RuAuF6 (P-31c)

This crystal was derived from RuAgF6 (P-31c) by replacing Ag by Au.

r2SCAN: meta-GGA DFT (our DFT code), gave the structure
HSE06: hybrid DFT (our DFT code), at the r2SCAN geometry
PBEsol: plane-wave DFT (our DFT code), relaxed for itself

Computing times, on virtual CPUs of a shared AMD EPYC server
Method | k-points | One run
r2SCAN (our DFT code) | 5×5×3 | 76 s on 1 CPU
r2SCAN (VASP) | 5×5×3 | not given
PBEsol (our DFT code) | 5×5×3 | 32 s on 1 CPU
r2SCAN+D3(BJ) (our DFT code) | 5×5×3 | 34 s on 1 CPU
r2SCANh (our DFT code) | 3×3×1 | 42 s on 2 CPUs
HSE06 (our DFT code) | 3×3×1 | 40 s on 1 CPU
HSE06 (VASP) | 3×3×1 | not given
PBEsol+DMFT (w2dynamics) | 8×8×4 | not given
One run is the wall time to compute the 16-atom cell from scratch, at fixed geometry with those k-points, plus any analysis of its bands, orbitals and charges, which differs between methods. DMFT's k-points and times are for primitive cells, which can have fewer atoms, and one run covers its bands and all the iterations of its loop.

A machine-learned potential finds that this structure, once disturbed, distorts and gains at least 8 meV per atom. Bulk RuAuF6 was computed with parallel spins. At its relaxed geometry under PBEsol, one antiparallel start ends within 15 meV per magnetic atom, so the true order is left open.

data_RuAuF6
_symmetry_space_group_name_H-M 'P-31c'
_symmetry_Int_Tables_number 163
_cell_length_a 5.147
_cell_length_b 5.147
_cell_length_c 10.128
_cell_angle_alpha 90
_cell_angle_beta 90
_cell_angle_gamma 120
loop_
_atom_site_label
_atom_site_fract_x
_atom_site_fract_y
_atom_site_fract_z
F1 0.3088 0.024 0.1089
Ru1 0 0 0
Au1 0.3333 0.6667 0.25

Ru has 6 F at 1.89 Å; Au has 6 F at 2.38 Å.

Property | Method and value
Band gap (eV) | r2SCAN gives 0.29, HSE06 gives 0.94, PBEsol gives 0.11
Formation energy (eV/atom) | r2SCAN gives −1.601, PBEsol gives −1.360
Spin moment per atom (μB) | r2SCAN gives 0.38, HSE06 gives 0.38, PBEsol gives 0.38
Volume per atom (Å³) | r2SCAN gives 14.52, PBEsol gives 14.56
Highest TO phonon at Γ (cm⁻¹) | PBEsol gives 611

The r2SCAN gap is so narrow that the bands may be crossed or inverted. Dynamical mean-field theory (PBEsol+DMFT in w2dynamics; U = 4.8 eV and J = 0.62 eV on Ru d; a static U of 12 eV on F p) describes the paramagnet at 600 K. Such results depend on U and J, and a gap is typically 0.6 eV off. The paramagnet is an insulator, whose states are 1% Ru d just below the gap and 87% just above. It has a gap of about 1.6 eV and unscreened d moments of up to 2.7 μB.

At 0 K, PBEsol finds it unstable, with imaginary vibration at the zone centre (down to 31i cm⁻¹).